Relaxed structures: Sb2Te3

In Sb2Te3, one Sb atom in 12 (site 2 of 2) was replaced by Cd or Sn. All runs used one cell of 30 atoms, in which the atoms and the lattice relaxed.

Sb2Te3 (C2/m), relaxed in PBEsol (VASP) (doubtful: the k-mesh, or the interpolation on it, may be too coarse):
{"group": "C2/m", "cell": {"a": 7.561, "b": 21.936, "c": 4.447, "beta": 124.04}, "sites": [["Sb", "4h", 0, 0.1992, 0.5], ["Sb", "4h", 0, 0.3998, 0.5], ["Te", "2b", 0, 0.5, 0], ["Te", "2c", 0, 0, 0.5], ["Te", "4g", 0, 0.1053, 0], ["Te", "4g", 0, 0.3025, 0]]}

Cd substituting for Sb (site 2 of 2) in Sb2Te3 (C2/m), 1 in 12, relaxed in PBEsol (VASP) (doubtful: the k-mesh, or the interpolation on it, may be too coarse):
30
Lattice="4.3151 6.2214 0 8.8172 -6.3529 0 -2.1576 -3.1107 -11.0883" pbc="T T T"
Te 4.383 -3.187 -11.05
Te 0.056 -3.122 -11.05
Te 4.377 -0.044 -11.032
Sb 6.628 -6.331 -8.871
Sb 6.577 -0.074 -8.861
Sb 2.177 -0.013 -8.861
Te 2.22 -3.155 -8.77
Te 6.603 -3.199 -8.752
Te 10.969 -3.241 -8.752
Te 8.743 -6.357 -6.666
Sb 4.422 -3.186 -6.67
Sb 8.786 -3.22 -6.668
Te 8.829 -0.083 -6.666
Te 4.377 -0.044 -6.737
Sb 4.332 3.099 -6.67
Cd 6.628 -6.331 -4.436
Te 2.22 -3.155 -4.384
Te 6.6 -3.172 -4.378
Sb 6.577 -0.081 -4.416
Sb 2.178 -0.007 -4.416
Te 2.155 3.085 -4.378
Te 8.803 -6.35 -2.377
Te 8.769 -0.091 -2.377
Te 4.377 -0.044 -2.33
Sb 4.417 -3.198 -2.233
Sb 8.786 -3.22 -2.227
Sb 4.338 3.11 -2.233
Te 6.587 -3.203 -0.007
Te 10.944 -0.11 -0.049
Te 2.168 3.116 -0.007

Sn substituting for Sb (site 2 of 2) in Sb2Te3 (C2/m), 1 in 12, relaxed in PBEsol (VASP) (doubtful: the k-mesh, or the interpolation on it, may be too coarse):
30
Lattice="4.3894 6.2233 0 8.939 -6.3371 0 -2.1947 -3.1116 -10.9883" pbc="T T T"
Te 4.441 -3.183 -10.951
Te 0.055 -3.116 -10.951
Te 4.443 -0.038 -10.963
Sb 6.718 -6.318 -8.791
Sb 6.656 -0.065 -8.794
Sb 2.23 -0.011 -8.794
Te 6.696 -3.189 -8.668
Te 11.129 -3.224 -8.668
Te 2.248 -3.15 -8.676
Te 4.443 -0.038 -6.664
Te 8.92 -6.341 -6.649
Sb 4.481 -3.174 -6.608
Sb 8.912 -3.206 -6.609
Te 8.905 -0.072 -6.649
Sb 4.404 3.098 -6.608
Sn 6.718 -6.318 -4.393
Te 2.248 -3.15 -4.352
Sb 2.219 -0.041 -4.379
Sb 6.666 -0.035 -4.379
Te 6.687 -3.186 -4.337
Te 2.199 3.11 -4.337
Te 8.871 -0.075 -2.316
Te 0.014 0 -2.316
Te 4.443 -0.038 -2.32
Sb 4.473 -3.179 -2.203
Sb 8.912 -3.206 -2.203
Sb 4.413 3.103 -2.203
Te 6.685 -3.181 -0.01
Te 11.107 -0.095 -0.025
Te 2.201 3.105 -0.01
